Crystal record: TiNiCu2Al8 (P422)

TiNiCu2Al8 was modelled from TiRhCu2Al8 (P422; itself made from Al2Cu by substitution) by replacing Rh by Ni.

Method
Structure relaxed by PBEsol in the program VASP. Also run on that structure: rSCAN (VASP). Relaxed separately: the machine-learned potential SevenNet-0.

Computing times, on virtual CPUs of a shared server
Method | k-points | One run
PBEsol (VASP) | 6×6×7 | 4.2 min on 1 CPU
rSCAN (VASP) | 6×6×7 | 11 min on 2 CPUs
SevenNet-0 | n/a | under 1 s on 1 CPU
One run is the wall time to compute the 12-atom cell from scratch, at fixed geometry with those k-points, plus any analysis of its bands, orbitals and charges, which differs between methods.

The density of states is a broadened average over interpolated bands, and can be 20% or more from the value at the Fermi level itself. The properties listed below are for a state with no moment on Ni.

Properties
Property | PBEsol | SevenNet-0 | rSCAN
Formation energy (eV/atom) | −0.173 | −0.243 | n/a
Volume per atom (Å³) | 15.10 | 15.45 | n/a
Density of states within 0.4 eV of E_F (states/eV per atom) | 0.45 | n/a | 0.41

It has no band gap in PBEsol.

Stability
At 0 K, SevenNet-0 finds it unstable, with imaginary vibration at the zone centre (down to 35i cm⁻¹).

Structure
Tetragonal, P422 (No. 89), with a = 6.054 Å, c = 4.943 Å
Al 8p (0.338, 0.156, 0.268)
Ti 1c (1/2, 1/2, 0)
Cu 1b (0, 0, 1/2), 1a (0, 0, 0)
Ni 1d (1/2, 1/2, 1/2)